Relaxed structures: Mo

Superlattices of Mo and Ta were built with (001) interfaces. Each has n planes of Mo and then n of Ta, and n was varied. Each stands free: its atoms and lattice relaxed, so the two kinds of layer share one in-plane lattice. The two pure crystals are given unstrained, in the same structure.

TaMo (Pm-3m), 1 + 1 superlattice, relaxed in PBE (GPAW):
{"group": "Pm-3m", "cell": {"a": 3.231}, "sites": [["Mo", "1b", 0.5, 0.5, 0.5], ["Ta", "1a", 0, 0, 0]]}
